AlPt2Cu (R3m)

AlPt2Cu was modelled from CoPt2Cu (R3m; itself made from Cu by substitution) by replacing Co by Al.

How was it computed?
The geometry is from PBEsol (VASP, 500 eV cutoff) under symmetry constraints. Values from the machine-learned potential MACE-MPA-0 follow a separate relaxation.

Computing times, on virtual CPUs of a shared server
Method | k-points | One run
PBEsol (VASP) | 16×16×16 | 2.9 min on 1 CPU
r2SCAN (VASP) | 16×16×16 | 4.7 min on 4 CPUs
MACE-MPA-0 | n/a | under 1 s on 1 CPU
One run is the wall time to compute the 4-atom cell from scratch, at fixed geometry with those k-points, plus any analysis of its bands, orbitals and charges, which differs between methods.

The plasma energy is the unscreened one, from the bands' slopes on the Fermi surface, which was sampled on a fine grid of its own, and not on the k-mesh. It is not the plasmon's energy, which is shifted by transitions between bands. Among metals that have been measured, Drude fits to optical data mostly come within 10% of such values for simple and noble metals. They are up to about 40% lower for transition metals and their compounds, and lower still for strongly correlated ones. The mean over directions is a root mean square, and can be far from the value in any one direction: here the values in the basal plane and along c differ by a factor of up to 1.8. Spin-orbit coupling can matter with Pt: in tests on metals with 5d elements, it lowered the plasma energy by 5% typically and 17% at most. The product ρλ of resistivity and mean free path follows from the Fermi surface alone, which was sampled on a fine grid of its own, and not on the k-mesh. It assumes one mean free path λ for all electrons, and gives neither ρ nor λ by itself. The smaller it is, the less resistivity a thin film's or wire's surfaces add. As a guide to real films it is rough: among metals that have been measured, fits to resistivity against thickness match it for some, and are larger for most, at times tenfold. The mean over directions is a harmonic one, and can be far from the value in any one direction: here the values in the basal plane and along c differ by a factor of up to 2.9. Spin-orbit coupling can matter with Pt: in tests on W and Pt, it raised ρλ by 10 to 25%.

Where are the atoms?
The crystal is trigonal (R3m). Its primitive cell in POSCAR format:
AlPt2Cu
1.0
-2.7681 0 0
1.3841 -2.3973 0
1.3841 0.7991 8.4389
Al Cu Pt
1 1 2
Direct
0.5044 0.2522 0.7566
0.9917 0.9959 0.9876
0.0132 0.5066 0.5199
0.4906 0.7453 0.236

What is known of its stability?
At 0 K, MACE-MPA-0 finds no imaginary vibration in a supercell of 64 atoms.

What does the calculation predict?
Property | Method and value
Formation energy (eV/atom) | PBEsol gives −0.329, MACE-MPA-0 gives −0.346
Volume per atom (Å³) | PBEsol gives 14.00, MACE-MPA-0 gives 14.51
Drude plasma energy (mean over directions), in eV | PBEsol gives 5.63
Resistivity times mean free path, ρλ (mean over directions), in 10⁻¹⁶ Ω m² | PBEsol gives 11.82

It has no band gap in PBEsol, and the states at the Fermi level are mainly Pt d.